Relaxed structures: TaReS2Se2

In TaReS2Se2, every Re atom was replaced by Nb, Sn or W. Each began in the structure of TaReS2Se2, and the atoms and the lattice relaxed within its symmetry.

TaNbS2Se2 (P-6m2), held on the lattice of TaReS2Se2, relaxed in PBE+D3(BJ) (VASP):
{"group": "P-6m2", "cell": {"a": 3.332, "c": 12.052}, "sites": [["Nb", "1d", "1/3", "2/3", 0.5], ["S", "2i", "2/3", "1/3", 0.3717], ["Se", "2h", "1/3", "2/3", 0.142], ["Ta", "1e", "2/3", "1/3", 0]]}
